Relaxed structures: In2PAs

In In2PAs, one In atom in 16 (site 2 of 3) was replaced by Cd, Hg or Pb. All runs used one cell of 32 atoms, in which the atoms and the lattice relaxed.

In2PAs (I212121), relaxed in r2SCAN:
{"group": "I2_12_12_1", "cell": {"a": 6.011, "b": 6.013, "c": 23.976}, "sites": [["As", "4c", 0, 0.25, 0.0634], ["As", "4c", 0, 0.25, 0.8116], ["In", "4a", 0.2361, 0.5, 0.25], ["In", "4b", 0.25, 0.4946, 0.5], ["In", "8d", 0.2457, 0.0096, 0.625], ["P", "4c", 0, 0.25, 0.3133], ["P", "4c", 0, 0.25, 0.5617]]}

In2PAs (I212121), relaxed in PBEsol:
{"group": "I2_12_12_1", "cell": {"a": 5.987, "b": 5.989, "c": 23.853}, "sites": [["As", "4c", 0, 0.25, 0.0635], ["As", "4c", 0, 0.25, 0.8115], ["In", "4a", 0.2351, 0.5, 0.25], ["In", "4b", 0.25, 0.4947, 0.5], ["In", "8d", 0.2452, 0.0101, 0.625], ["P", "4c", 0, 0.25, 0.3134], ["P", "4c", 0, 0.25, 0.5616]]}

In2PAs (I212121), relaxed in HSE06:
{"group": "I2_12_12_1", "cell": {"a": 6.004, "b": 6.006, "c": 23.996}, "sites": [["As", "4c", 0, 0.25, 0.0634], ["As", "4c", 0, 0.25, 0.8116], ["In", "4a", 0.2361, 0.5, 0.25], ["In", "4b", 0.25, 0.4944, 0.5], ["In", "8d", 0.2459, 0.0098, 0.625], ["P", "4c", 0, 0.25, 0.3133], ["P", "4c", 0, 0.25, 0.5617]]}

In2PAs (I212121), relaxed in r2SCAN0:
{"group": "I2_12_12_1", "cell": {"a": 5.967, "b": 5.968, "c": 23.871}, "sites": [["As", "4c", 0, 0.25, 0.3116], ["As", "4c", 0, 0.25, 0.5634], ["In", "4a", 0.2366, 0.5, 0.75], ["In", "4b", 0.25, 0.4947, 0], ["In", "8d", 0.246, 0.0094, 0.125], ["P", "4c", 0, 0.25, 0.0617], ["P", "4c", 0, 0.25, 0.8133]]}

Cd substituting for In (site 2 of 3) in In2PAs (I212121), 1 in 16, relaxed in r2SCAN:
32
Lattice="-5.9831 5.9838 -0.0036 -5.9902 -5.9909 0.0042 2.9945 2.9877 12.0651" pbc="T T T"
In -4.492 -3.032 0.027
In -7.481 0.027 0.009
P -6.002 -4.504 1.485
As -8.98 -1.508 1.537
As -2.98 -1.484 1.518
P -5.978 1.494 1.494
In -4.516 0.038 3.033
In -10.5 0.065 3.022
In -7.467 2.932 3.02
In -1.449 2.942 3.032
P -8.981 1.496 4.482
P -2.991 1.498 4.51
As -5.973 4.48 4.545
As -5.998 -1.485 4.558
In -4.407 -2.997 6.01
Cd -7.623 -0.008 6.035
In -1.574 -0.005 6.035
In -4.405 2.983 6.062
As -5.998 1.471 7.504
As 0.011 1.494 7.52
P -2.991 -1.509 7.559
P -2.994 4.478 7.575
In -4.517 -0.045 9.034
In -7.43 3.033 9.037
In -1.486 3.043 9.042
In -4.511 5.899 9.047
As -2.983 7.474 10.519
As -2.984 1.479 10.552
P -5.99 4.482 10.593
P 0.002 4.489 10.556
In 1.498 3.025 12.04
In -1.492 5.945 12.06

Cd substituting for In (site 2 of 3) in In2PAs (I212121), 1 in 16, relaxed in PBEsol:
32
Lattice="-5.9569 5.9573 -0.0036 -5.9631 -5.9635 0.0045 2.9807 2.9738 12.004" pbc="T T T"
In -4.471 -3.018 0.026
In -7.447 0.026 0.009
P -5.975 -4.482 1.477
As -8.94 -1.501 1.535
As -2.967 -1.477 1.515
P -5.951 1.487 1.485
In -4.5 0.039 3.021
In -10.456 0.07 3.008
In -7.431 2.915 3.006
In -1.437 2.928 3.021
P -8.935 1.484 4.464
P -2.978 1.492 4.485
As -5.946 4.459 4.526
As -5.98 -1.468 4.55
In -4.381 -2.982 5.975
Cd -7.601 -0.008 6.004
In -1.573 -0.006 6.005
In -4.38 2.969 6.035
P -2.978 -1.503 7.524
As -5.98 1.456 7.452
As 0.013 1.488 7.477
P -2.976 4.464 7.533
In -4.501 -0.046 8.985
In -7.392 3.02 8.988
In -1.477 3.032 8.995
In -4.494 5.869 9
As -2.972 1.472 10.494
P -5.964 4.461 10.541
P 0.002 4.47 10.504
As -2.97 7.441 10.462
In 1.491 3.011 11.979
In -1.486 5.918 11.999

Cd substituting for In (site 2 of 3) in In2PAs (I212121), 1 in 16, relaxed in HSE06:
32
Lattice="-5.9927 5.9937 -0.0059 -5.9893 -5.9903 0.0055 2.9951 2.9838 12.0391" pbc="T T T"
In -4.493 -3.032 0.026
In -7.487 0.036 0.006
P -6.002 -4.502 1.483
As -8.986 -1.501 1.535
As -2.981 -1.483 1.515
P -5.984 1.5 1.491
In -4.519 0.043 3.024
In -10.508 0.077 3.014
In -7.477 2.938 3.012
In -1.454 2.943 3.023
As -5.997 -1.484 4.547
P -8.989 1.505 4.472
P -2.993 1.5 4.501
As -5.981 4.488 4.533
In -4.407 -2.997 5.99
Cd -7.625 -0.004 6.017
In -1.576 -0.006 6.023
In -4.409 2.989 6.046
P -2.992 -1.511 7.543
As -5.998 1.477 7.495
As 0.012 1.494 7.504
P -3 4.48 7.563
In -4.517 -0.048 9.015
In -7.441 3.042 9.015
In -1.49 3.043 9.021
In -4.52 5.904 9.023
As -2.987 1.479 10.533
P -0.001 4.489 10.534
As -2.991 7.479 10.497
P -5.997 4.487 10.569
In 1.496 3.024 12.014
In -1.497 5.945 12.031

Hg substituting for In (site 2 of 3) in In2PAs (I212121), 1 in 16, spin-polarized, relaxed in r2SCAN:
32
Lattice="-5.984 5.9857 -0.0046 -5.9872 -5.9889 0.0058 2.9924 2.9841 12.0654" pbc="T T T"
In -4.49 -3.031 0.024
In -7.477 0.03 0.007
P -5.996 -4.5 1.488
As -8.974 -1.504 1.538
As -2.981 -1.485 1.52
P -5.974 1.495 1.492
In -4.515 0.042 3.032
In -10.496 0.065 3.017
In -7.456 2.938 3.013
In -1.447 2.945 3.032
P -8.979 1.508 4.479
P -2.985 1.497 4.508
As -5.972 4.486 4.545
As -5.999 -1.474 4.567
In -4.407 -2.992 6.023
Hg -7.682 -0.01 6.033
In -1.575 -0.006 6.036
In -4.407 2.979 6.047
As -6.001 1.463 7.499
As 0.013 1.489 7.519
P -2.985 -1.509 7.563
P -2.997 4.468 7.582
In -4.516 -0.05 9.035
In -7.43 3.03 9.037
In -1.476 3.035 9.048
In -4.512 5.904 9.052
As -2.983 7.474 10.522
As -2.985 1.478 10.551
P -5.989 4.48 10.592
P 0.004 4.487 10.559
In 1.497 3.022 12.045
In -1.491 5.943 12.06

Hg substituting for In (site 2 of 3) in In2PAs (I212121), 1 in 16, spin-polarized, relaxed in PBEsol:
32
Lattice="-5.96 5.9612 -0.0042 -5.959 -5.9602 0.0061 2.9776 2.9698 12.0045" pbc="T T T"
In -4.469 -3.016 0.023
In -7.445 0.031 0.008
P -5.969 -4.477 1.479
As -8.934 -1.496 1.536
As -2.967 -1.477 1.517
P -5.948 1.49 1.484
In -4.5 0.044 3.019
In -10.453 0.072 3.004
In -7.423 2.924 3
In -1.436 2.931 3.02
P -8.935 1.497 4.462
P -2.974 1.493 4.484
As -5.947 4.467 4.527
As -5.981 -1.457 4.559
In -4.381 -2.977 5.985
Hg -7.652 -0.007 6.003
In -1.575 -0.005 6.006
In -4.383 2.967 6.021
As -5.983 1.451 7.449
P -2.973 -1.503 7.528
As 0.014 1.484 7.477
P -2.979 4.457 7.54
In -4.501 -0.05 8.987
In -7.393 3.02 8.989
In -1.469 3.026 9
In -4.498 5.875 9.005
As -2.974 1.472 10.494
P -5.965 4.461 10.541
P 0.002 4.467 10.508
As -2.973 7.442 10.465
In 1.489 3.008 11.983
In -1.487 5.917 11.999

Pb substituting for In (site 2 of 3) in In2PAs (I212121), 1 in 16, relaxed in r2SCAN:
32
Lattice="-6.0423 6.046 -0.0052 -6.0361 -6.0399 0.0063 3.017 3.0085 12.0478" pbc="T T T"
In -4.533 -3.055 0.044
In -7.549 0.038 0.012
In -4.529 2.993 0.001
P -6.065 -4.554 1.462
As -9.059 -1.505 1.539
As -2.997 -1.483 1.496
P -6.037 1.518 1.491
In -10.628 0.062 2.987
In -4.524 0.067 2.986
In -1.493 2.933 2.985
In -7.523 3.002 2.982
P -9.144 1.606 4.41
As -5.952 -1.589 4.464
P -3.014 1.505 4.503
As -6.039 4.534 4.54
Pb -7.638 -0.008 5.997
In -1.588 -0.004 6.028
In -4.447 3.014 6.009
In -4.44 -3.024 6.062
As -0.001 1.499 7.523
P -3.008 -1.509 7.564
As -5.981 1.56 7.571
P -3.09 4.451 7.625
In -4.534 -0.062 9.062
In -1.495 3.043 9.064
In -7.523 3.095 9.061
In -4.584 5.968 9.063
P -0.013 4.532 10.543
As -3.013 7.533 10.501
As -3.013 1.489 10.564
P -6.055 4.533 10.602
In 1.504 3.043 11.991

Pb substituting for In (site 2 of 3) in In2PAs (I212121), 1 in 16, relaxed in PBEsol:
32
Lattice="-6.0173 6.021 -0.0035 -6.0131 -6.0168 0.004 3.0061 3.0009 11.9859" pbc="T T T"
In -4.516 -3.042 0.041
In -7.519 0.037 0.008
In -4.511 2.981 0.003
P -6.04 -4.536 1.451
As -9.023 -1.499 1.531
As -2.988 -1.481 1.496
P -6.015 1.51 1.479
In -10.587 0.062 2.972
In -4.513 0.071 2.972
In -1.486 2.919 2.969
In -7.489 2.982 2.97
As -5.933 -1.582 4.446
P -9.1 1.589 4.393
P -3.002 1.499 4.475
As -6.016 4.516 4.519
In -4.416 -3.013 6.032
Pb -7.603 -0.005 5.971
In -1.588 -0.003 5.997
In -4.42 3.007 5.972
P -2.997 -1.501 7.526
As -0.002 1.495 7.48
As -5.954 1.561 7.529
P -3.073 4.442 7.581
In -4.519 -0.065 9.014
In -1.483 3.04 9.015
In -7.492 3.089 9.016
In -4.567 5.946 9.015
As -3 7.506 10.446
As -3.001 1.488 10.501
P -6.03 4.519 10.548
P -0.013 4.517 10.494
In 1.498 3.032 11.933

Pb substituting for In (site 2 of 3) in In2PAs (I212121), 1 in 16, relaxed in HSE06:
32
Lattice="-6.0334 6.0373 -0.006 -6.0255 -6.0294 0.0087 3.0101 3.0001 12.0569" pbc="T T T"
In -7.537 0.04 0.014
In -4.526 -3.052 0.053
P -6.058 -4.549 1.467
As -9.045 -1.504 1.541
As -2.99 -1.478 1.496
P -6.025 1.518 1.493
In -10.61 0.067 2.991
In -4.516 0.066 2.99
In -1.488 2.927 2.989
In -7.514 2.999 2.982
P -9.122 1.599 4.414
As -5.95 -1.577 4.472
P -3.009 1.503 4.508
As -6.028 4.526 4.542
Pb -7.632 -0.008 6.011
In -1.585 -0.006 6.033
In -4.439 3.009 6.02
In -4.432 -3.019 6.055
As 0.001 1.495 7.528
P -3.004 -1.51 7.568
As -5.972 1.557 7.578
P -3.087 4.441 7.635
In -4.526 -0.061 9.068
In -1.499 3.033 9.072
In -7.508 3.09 9.068
In -4.581 5.95 9.071
P -0.015 4.522 10.546
As -3.011 7.52 10.506
As -3.008 1.48 10.58
P -6.05 4.524 10.617
In 1.498 3.036 11.997
In -1.512 5.988 12.052
